Relaxed structures: TaNbP2

Films of TaNbP2 with (110) faces were cut to different thicknesses. Each has the bulk's composition, and bare surfaces. Indices refer to the conventional cell of the ordered crystal (Pmm2). On the tetragonal axes of the simpler crystal in which Ta and Nb aren't told apart, (110) is of the type {110}. The in-plane lattice was held at the bulk's, and all atoms relaxed.

The (110) surface of TaNbP2 (Pmm2), 3.5 Å film, relaxed in PBEsol (GPAW):
12
Lattice="11.2826 0 0 0 4.691 0 0 0 15.3444" pbc="T T F"
P 9.498 1.109 6.287
P 3.844 3.465 6.267
Ta 2.839 1.084 6.871
Nb 8.471 3.422 6.866
P 6.435 0 7.672
Nb 11.205 0 7.672
P 0.803 2.346 7.672
Ta 5.543 2.346 7.672
Nb 8.471 1.27 8.478
Ta 2.839 3.608 8.473
P 3.844 1.226 9.078
P 9.498 3.583 9.058

The (110) surface of TaNbP2 (Pmm2), 5.9 Å film, relaxed in PBEsol (GPAW):
20
Lattice="11.2826 0 0 0 4.691 0 0 0 17.6889" pbc="T T F"
P 3.792 3.456 6.408
P 9.467 1.163 6.463
Nb 8.5 3.528 6.647
Ta 2.839 1.12 6.669
P 6.526 0.064 7.482
P 0.886 2.384 7.487
Nb 11.277 0.034 7.826
Ta 5.612 2.406 7.839
P 3.734 1.173 8.844
Nb 8.439 1.173 8.844
Ta 2.802 3.519 8.844
P 9.373 3.519 8.844
Nb 11.277 2.313 9.863
Ta 5.612 4.632 9.85
P 6.526 2.282 10.207
P 0.886 4.654 10.202
Ta 2.839 1.227 11.02
Nb 8.5 3.51 11.042
P 9.467 1.183 11.226
P 3.792 3.582 11.281

The (110) surface of TaNbP2 (Pmm2), 8.2 Å film, relaxed in PBEsol (GPAW):
28
Lattice="11.2826 0 0 0 4.691 0 0 0 20.0333" pbc="T T F"
P 9.448 1.138 6.431
P 3.777 3.417 6.378
Ta 2.86 1.071 6.736
Nb 8.502 3.492 6.694
P 6.495 0.018 7.529
P 0.863 2.339 7.532
Nb 11.268 0 7.745
Ta 5.603 2.364 7.759
Nb 8.444 1.173 8.797
Ta 2.8 3.516 8.782
P 3.759 1.198 8.924
P 9.399 3.545 8.899
P 0.956 0.001 10.017
Ta 5.682 0.001 10.017
Nb 0.045 2.346 10.017
P 6.608 2.346 10.017
P 9.399 1.148 11.134
P 3.759 3.494 11.109
Nb 8.444 3.52 11.237
Ta 2.8 1.177 11.251
Nb 11.268 0.001 12.288
Ta 5.603 2.328 12.274
P 0.863 2.354 12.501
P 6.495 4.674 12.505
Nb 8.502 1.2 13.339
Ta 2.86 3.621 13.298
P 9.448 3.554 13.602
P 3.777 1.276 13.656

The (110) surface of TaNbP2 (Pmm2), 10.5 Å film, relaxed in PBEsol (GPAW):
36
Lattice="11.2826 0 0 0 4.691 0 0 0 22.3777" pbc="T T F"
P 3.778 3.436 6.398
P 9.45 1.16 6.453
Ta 2.861 1.087 6.719
Nb 8.501 3.51 6.676
P 6.504 0.028 7.519
P 0.875 2.347 7.516
Nb 11.27 0.006 7.743
Ta 5.607 2.373 7.76
Nb 8.45 1.173 8.824
Ta 2.808 3.514 8.816
P 3.76 1.199 8.902
P 9.395 3.545 8.875
Nb 0.019 2.337 9.976
P 6.581 2.336 10.039
P 0.928 4.677 10.035
Ta 5.655 4.682 9.978
Ta 2.803 1.174 11.189
P 9.404 1.174 11.189
P 3.757 3.519 11.189
Nb 8.456 3.519 11.189
P 6.581 0.012 12.339
P 0.928 2.361 12.343
Nb 0.019 0.01 12.402
Ta 5.655 2.356 12.399
P 3.76 1.148 13.476
P 9.395 3.493 13.502
Nb 8.45 1.174 13.554
Ta 2.808 3.524 13.562
Nb 11.27 2.341 14.634
Ta 5.607 4.666 14.618
P 0.875 0 14.862
P 6.504 2.319 14.858
Ta 2.861 1.26 15.658
Nb 8.501 3.528 15.702
P 9.45 1.188 15.925
P 3.778 3.603 15.98
